Relaxed structures: Ti2TaGe6

Films of Ti2TaGe6 with (001) faces were cut to different thicknesses. Each has the bulk's composition, and bare surfaces. Indices refer to the conventional cell of the ordered crystal (C222). On the hexagonal axes of the simpler crystal in which Ti and Ta aren't told apart, (001) is of the type {0001}. The in-plane lattice was held at the bulk's, and all atoms relaxed.

The (001) surface of Ti2TaGe6 (C222), 6.7 Å film, relaxed in r2SCAN:
9
Lattice="4.932 0 0 -2.4602 4.2745 0 0 0 17.5254" pbc="T T F"
Ge 1.211 0.624 6.398
Ge 1.26 3.65 6.398
Ti -1.23 2.137 6.618
Ta 0 0 8.763
Ge 2.434 1.445 8.763
Ge 0.038 2.83 8.763
Ti 2.466 0 10.908
Ge -0.063 1.361 11.128
Ge 2.535 2.913 11.128

The (001) surface of Ti2TaGe6 (C222), 6.7 Å film, relaxed in PBEsol:
9
Lattice="4.8969 0 0 -2.4427 4.2441 0 0 0 17.5254" pbc="T T F"
Ge 1.211 0.657 6.418
Ge 1.244 3.587 6.418
Ti -1.221 2.122 6.615
Ta 0 0 8.763
Ge 2.424 1.43 8.763
Ge 0.03 2.814 8.763
Ti 2.448 0 10.911
Ge -0.034 1.377 11.107
Ge 2.488 2.867 11.107

The (001) surface of Ti2TaGe6 (C222), 13.5 Å film, relaxed in r2SCAN:
18
Lattice="4.932 0 0 -2.4602 4.2745 0 0 0 24.264" pbc="T T F"
Ge 1.172 0.591 6.376
Ge 1.3 3.683 6.376
Ti -1.23 2.137 6.559
Ge 2.434 1.421 8.691
Ge 0.038 2.853 8.691
Ta 0 0 8.797
Ti 2.466 0 10.971
Ge 0.009 1.46 11.024
Ge 2.463 2.814 11.024
Ge 1.261 0.736 13.24
Ge 1.21 3.539 13.24
Ti -1.23 2.137 13.293
Ta 0 0 15.467
Ge 2.454 1.456 15.573
Ge 0.018 2.818 15.573
Ti 2.466 0 17.705
Ge -0.072 1.311 17.888
Ge 2.544 2.964 17.888

The (001) surface of Ti2TaGe6 (C222), 13.5 Å film, relaxed in PBEsol:
18
Lattice="4.8969 0 0 -2.4427 4.2441 0 0 0 24.264" pbc="T T F"
Ge 1.173 0.633 6.41
Ge 1.281 3.611 6.41
Ti -1.221 2.122 6.565
Ge 2.426 1.412 8.712
Ge 0.028 2.832 8.712
Ta 0 0 8.8
Ti 2.448 0 10.978
Ge 0.005 1.446 11.029
Ge 2.449 2.798 11.029
Ge 1.251 0.725 13.235
Ge 1.203 3.519 13.235
Ti -1.221 2.122 13.286
Ta 0 0 15.464
Ge 2.441 1.437 15.552
Ge 0.013 2.807 15.552
Ti 2.448 0 17.699
Ge -0.036 1.332 17.854
Ge 2.49 2.912 17.854

The (001) surface of Ti2TaGe6 (C222), 20.2 Å film, relaxed in r2SCAN:
27
Lattice="4.932 0 0 -2.4602 4.2745 0 0 0 31.0027" pbc="T T F"
Ge 1.168 0.607 6.366
Ge 1.303 3.667 6.366
Ti -1.23 2.137 6.545
Ge 2.433 1.418 8.677
Ge 0.039 2.857 8.677
Ta 0 0 8.783
Ti 2.466 0 10.956
Ge 0.01 1.466 11.006
Ge 2.462 2.808 11.006
Ge 1.243 0.736 13.229
Ge 1.228 3.539 13.229
Ti -1.23 2.137 13.258
Ta 0 0 15.501
Ge 2.467 1.426 15.501
Ge 0.005 2.849 15.501
Ti 2.466 0 17.745
Ge 0.017 1.445 17.774
Ge 2.455 2.83 17.774
Ge 1.266 0.74 19.996
Ti -1.23 2.137 20.047
Ge 1.206 3.535 19.996
Ta 0 0 22.22
Ge 2.457 1.459 22.325
Ge 0.015 2.816 22.325
Ti 2.466 0 24.458
Ge -0.057 1.316 24.637
Ge 2.528 2.959 24.637

The (001) surface of Ti2TaGe6 (C222), 20.2 Å film, relaxed in PBEsol:
27
Lattice="4.8969 0 0 -2.4427 4.2441 0 0 0 31.0027" pbc="T T F"
Ge 1.175 0.632 6.406
Ge 1.279 3.612 6.406
Ti -1.221 2.122 6.565
Ge 2.426 1.409 8.709
Ge 0.028 2.835 8.709
Ta 0 0 8.795
Ti 2.448 0 10.974
Ge 0.005 1.449 11.023
Ge 2.45 2.795 11.023
Ge 1.237 0.723 13.234
Ge 1.217 3.521 13.234
Ti -1.221 2.122 13.264
Ta 0 0 15.501
Ge 2.451 1.415 15.501
Ge 0.003 2.83 15.501
Ti 2.448 0 17.739
Ge 0.01 1.433 17.768
Ge 2.444 2.811 17.768
Ge 1.254 0.727 19.98
Ti -1.221 2.122 20.029
Ge 1.2 3.517 19.98
Ta 0 0 22.207
Ge 2.443 1.439 22.294
Ge 0.011 2.805 22.294
Ti 2.448 0 24.438
Ge -0.038 1.333 24.597
Ge 2.493 2.911 24.597
